Cubic Ca6Sn2O from first principles

The starting structure is a calculated one from the Alexandria database (agm002176160).

How was it computed?
We optimised the atoms and lattice with plane-wave r2SCAN in our DFT code, keeping the symmetry. We then ran the hybrid HSE06 (VASP) on the result. For comparison we relaxed it with PBEsol (our DFT code) and the machine-learned potential SevenNet-l3i5+D3(BJ).

Computing times, on virtual CPUs of a shared AMD EPYC server
Method | k-points | One run
r2SCAN (our DFT code) | 4×4×4 | 21 s on 1 CPU
r2SCAN (VASP) | 4×4×4 | not given
PBEsol (our DFT code) | 4×4×4 | 14 s on 1 CPU
revTPSS (VASP) | 4×4×4 | not given
TASK (VASP) | 4×4×4 | not given
sX-LDA (VASP) | 3×3×3 | not given
HSE06 (VASP) | 3×3×3 | not given
HSE06 (our DFT code) | 3×3×3 | 42 s on 1 CPU
SevenNet-l3i5+D3(BJ) | n/a | under 1 s on 1 CPU
One run is the wall time to compute the 9-atom cell from scratch, at fixed geometry with those k-points, plus any analysis of its bands, orbitals and charges, which differs between methods.

Where are the atoms?
data_Ca6Sn2O
_symmetry_space_group_name_H-M 'Fm-3m'
_symmetry_Int_Tables_number 225
_cell_length_a 9.831
_cell_length_b 9.831
_cell_length_c 9.831
_cell_angle_alpha 90
_cell_angle_beta 90
_cell_angle_gamma 90
loop_
_atom_site_label
_atom_site_fract_x
_atom_site_fract_y
_atom_site_fract_z
O1 0 0 0
Ca1 0 0 0.2442
Sn1 0.25 0.25 0.25

What is known of its stability?
At 0 K, PBEsol finds no imaginary vibration at the zone centre, though SevenNet-l3i5+D3(BJ) finds it unstable, with imaginary vibration at the zone centre (down to 31i cm⁻¹).

What does the calculation predict?
Property | r2SCAN | HSE06 | PBEsol | SevenNet-l3i5+D3(BJ)
Band gap (eV) | 0.44 | 0.66 | 0.14 | n/a
Formation energy (eV/atom) | −1.231 | n/a | −1.155 | −1.187
Volume per atom (Å³) | 26.39 | n/a | 25.67 | 25.57
Bulk modulus (GPa) | n/a | n/a | 43 | 42
Harmonic-mean electron mass (m_e) | 0.131 | n/a | n/a | n/a
Shear modulus (GPa) | n/a | n/a | 38 | 26

In r2SCAN the gap is indirect; the valence edge is mainly Sn p and Ca d. TASK in the program VASP disagrees on the band gap, giving 1.02 eV.